Relaxed structures: LaSbO4

In LaSbO4, one Sb atom in 8 was replaced by Sn or Ta. All runs used one cell of 48 atoms, in which the atoms and the lattice relaxed.

Ta substituting for Sb in LaSbO4 (Pbcn), 1 in 8, relaxed in PBEsol:
48
Lattice="-5.3891 5.1313 0.1911 -5.4049 -5.1479 0.1917 0.458 0 12.9134" pbc="T T T"
O -1.089 0.349 0.614
O -4.29 -2.897 0.701
O -4.263 2.213 0.727
O -6.469 0.311 0.778
Sb -5.359 3.846 1.083
Ta -5.364 -1.293 1.165
La -2.621 1.281 2.23
La -8.019 1.272 2.389
O -6.484 -1.953 2.541
O -4.151 -0.633 2.459
O -6.474 3.143 2.524
O -9.55 -0.598 2.633
O -1.388 0.592 4.207
O -3.716 -3.152 4.283
O -3.711 1.97 4.29
O -6.788 0.565 4.392
La -5.238 3.846 4.508
La -5.244 -1.293 4.553
Sb -2.499 1.281 5.656
Sb -7.897 1.272 5.834
O -3.601 -0.346 6.034
O -6.778 -2.24 6.147
O -6.775 2.903 6.136
O -8.994 -0.358 6.215
O -3.574 -2.917 7.13
O -1.338 0.335 7.058
O -3.559 2.226 7.137
O -6.728 0.331 7.242
Sb -2.442 -1.293 7.447
Sb -7.835 -1.293 7.639
La -5.098 -3.874 8.789
La -5.091 1.287 8.789
O -3.552 -0.584 8.881
O -6.626 -2.002 8.99
O -6.627 3.135 8.992
O -8.94 -0.59 9.074
O -0.777 0.553 10.656
O -3.876 -3.156 10.77
O -3.863 2.009 10.766
La -2.341 -1.282 10.892
O -6.169 0.57 10.851
La -7.691 -1.304 11.082
Sb -4.993 -3.857 12.205
Sb -4.953 1.271 12.204
O -3.834 -0.328 12.516
O -6.087 -2.258 12.596
O -6.063 2.899 12.594
O -9.247 -0.354 12.707
